Trigonal CoCdSi2As2 from first principles

This crystal was derived from CoAgSi2As2 (R3m; itself made from NiSi2 by substitution) by replacing Ag by Zn, then replacing Zn by Cd.

How was it computed?
We optimised the atoms and lattice with plane-wave PBEsol in VASP, keeping the symmetry. For comparison we relaxed it with the machine-learned potential SevenNet-l3i5.

Computing times, on virtual CPUs of a shared server
Method | k-points | One run
PBEsol (VASP) | 12×12×12 | 3.1 min on 2 CPUs
r2SCAN (VASP) | 12×12×12 | 3.4 min on 12 CPUs
SevenNet-l3i5 | n/a | under 1 s on 1 CPU
One run is the wall time to compute the 6-atom cell from scratch, at fixed geometry with those k-points, plus any analysis of its bands, orbitals and charges, which differs between methods.

A machine-learned potential finds that this structure, once disturbed, distorts and gains at least 8 meV per atom. The density of states is a broadened average over interpolated bands, and can be 20% or more from the value at the Fermi level itself. The properties listed below are for a state with no moment on Co.

Where are the atoms?
The crystal is trigonal (R3m). Its primitive cell in POSCAR format:
CoCdSi2As2
1.0
1.8905 3.2744 0
-1.8905 3.2744 0
0 -2.1829 8.4407
Si Co As Cd
2 1 2 1
Direct
0.6307 0.6307 0.8921
0.0952 0.0952 0.2856
0.9996 0.9996 0.9989
0.9063 0.9063 0.7189
0.3706 0.3706 0.1119
0.4975 0.4975 0.4926

What does the calculation predict?
Formation energy (eV/atom): PBEsol gives 0.072, SevenNet-l3i5 gives −0.083
Volume per atom (Å³): PBEsol gives 17.42, SevenNet-l3i5 gives 17.62
Density of states at E_F (states/eV per atom): PBEsol gives 0.55

It has no band gap in PBEsol.

What is known of its stability?
At 0 K, SevenNet-l3i5 finds almost no stiffness against one strain. In PBEsol it is unstable against its elements.